Relaxed structures: FePt2Ni

In FePt2Ni, every Pt atom was replaced by Co or Pd. Each began in the structure of FePt2Ni, and the atoms and the lattice relaxed within its symmetry.

FePt2Ni (I4/mmm), spin-polarized, relaxed in BLYP (Quantum ESPRESSO):
{"group": "I4/mmm", "cell": {"a": 3.94, "c": 7.458}, "sites": [["Fe", "2a", 0, 0, 0], ["Ni", "2b", 0, 0, 0.5], ["Pt", "4d", 0, 0.5, 0.25]]}

FePt2Ni (I4/mmm), spin-polarized, relaxed in r2SCAN (VASP):
{"group": "I4/mmm", "cell": {"a": 3.863, "c": 7.244}, "sites": [["Fe", "2a", 0, 0, 0], ["Ni", "2b", 0, 0, 0.5], ["Pt", "4d", 0, 0.5, 0.25]]}

FeCo2Ni (I4/mmm), spin-polarized, relaxed in BLYP (Quantum ESPRESSO):
{"group": "I4/mmm", "cell": {"a": 3.582, "c": 7.242}, "sites": [["Co", "4d", 0, 0.5, 0.25], ["Fe", "2a", 0, 0, 0], ["Ni", "2b", 0, 0, 0.5]]}

FeCo2Ni (I4/mmm), spin-polarized, relaxed in r2SCAN (VASP):
{"group": "I4/mmm", "cell": {"a": 3.511, "c": 7.105}, "sites": [["Co", "4d", 0, 0.5, 0.25], ["Fe", "2a", 0, 0, 0], ["Ni", "2b", 0, 0, 0.5]]}

FePd2Ni (I4/mmm), spin-polarized, relaxed in BLYP (Quantum ESPRESSO):
{"group": "I4/mmm", "cell": {"a": 3.929, "c": 7.423}, "sites": [["Fe", "2a", 0, 0, 0], ["Ni", "2b", 0, 0, 0.5], ["Pd", "4d", 0, 0.5, 0.25]]}

FePd2Ni (I4/mmm), spin-polarized, relaxed in r2SCAN (VASP):
{"group": "I4/mmm", "cell": {"a": 3.836, "c": 7.231}, "sites": [["Fe", "2a", 0, 0, 0], ["Ni", "2b", 0, 0, 0.5], ["Pd", "4d", 0, 0.5, 0.25]]}

FeCo2Ni (I4/mmm), held on the lattice of FePt2Ni, spin-polarized, relaxed in PBEsol (VASP):
{"group": "I4/mmm", "cell": {"a": 3.807, "c": 7.245}, "sites": [["Co", "4d", 0, 0.5, 0.25], ["Fe", "2a", 0, 0, 0], ["Ni", "2b", 0, 0, 0.5]]}

FeCo2Ni (I4/mmm), held on the lattice of FePt2Ni, spin-polarized, relaxed in BLYP (Quantum ESPRESSO):
{"group": "I4/mmm", "cell": {"a": 3.939, "c": 7.457}, "sites": [["Co", "4d", 0, 0.5, 0.25], ["Fe", "2a", 0, 0, 0], ["Ni", "2b", 0, 0, 0.5]]}

FeCo2Ni (I4/mmm), held on the lattice of FePt2Ni, spin-polarized, relaxed in r2SCAN (VASP):
{"group": "I4/mmm", "cell": {"a": 3.863, "c": 7.244}, "sites": [["Co", "4d", 0, 0.5, 0.25], ["Fe", "2a", 0, 0, 0], ["Ni", "2b", 0, 0, 0.5]]}
